Relaxed structures: BaVO2S

A uniaxial stress strained BaVO2S along [010]. Positive strain is tensile. Indices refer to the conventional cell of the ordered crystal (Pmm2). The atoms and the rest of the lattice relaxed, so that the only stress is the imposed one.

BaVO2S (Pmm2), spin-polarized, unstable to distortion according to a learned potential, relaxed in PBEsol (GPAW):
{"group": "Pmm2", "cell": {"a": 3.737, "b": 4.494, "c": 5.041}, "sites": [["Ba", "1d", 0.5, 0.5, 0.5419], ["O", "1a", 0, 0, 0.5067], ["O", "1c", 0.5, 0, 0.1187], ["S", "1b", 0, 0.5, 0.0308], ["V", "1a", 0, 0, 0.162]]}

BaVO2S (Pmm2), +0.75% uniaxial strain along [010], spin-polarized, relaxed in PBEsol (GPAW):
{"group": "Pmm2", "cell": {"a": 3.731, "b": 4.526, "c": 5.02}, "sites": [["Ba", "1d", 0.5, 0.5, 0.544], ["O", "1a", 0, 0, 0.5068], ["O", "1c", 0.5, 0, 0.1142], ["S", "1b", 0, 0.5, 0.0337], ["V", "1a", 0, 0, 0.1612]]}

BaVO2S (Pmm2), +1.5% uniaxial strain along [010], spin-polarized, relaxed in PBEsol (GPAW):
{"group": "Pmm2", "cell": {"a": 3.725, "b": 4.56, "c": 4.996}, "sites": [["Ba", "1d", 0.5, 0.5, 0.5473], ["O", "1a", 0, 0, 0.5068], ["O", "1c", 0.5, 0, 0.1082], ["S", "1b", 0, 0.5, 0.0377], ["V", "1a", 0, 0, 0.16]]}

BaVO2S (Pmm2), +2.25% uniaxial strain along [010], spin-polarized, relaxed in PBEsol (GPAW):
{"group": "Pmm2", "cell": {"a": 3.713, "b": 4.593, "c": 4.969}, "sites": [["Ba", "1d", 0.5, 0.5, 0.5528], ["O", "1a", 0, 0, 0.5062], ["O", "1c", 0.5, 0, 0.0991], ["S", "1b", 0, 0.5, 0.044], ["V", "1a", 0, 0, 0.1579]]}

BaVO2S (Pmm2), +2.25% uniaxial strain along [010], other dimensions held, spin-polarized, relaxed in PBEsol (GPAW):
{"group": "Pmm2", "cell": {"a": 3.738, "b": 4.593, "c": 5.043}, "sites": [["Ba", "1d", 0.5, 0.5, 0.5461], ["O", "1a", 0, 0, 0.5042], ["O", "1c", 0.5, 0, 0.1108], ["S", "1b", 0, 0.5, 0.038], ["V", "1a", 0, 0, 0.1609]]}
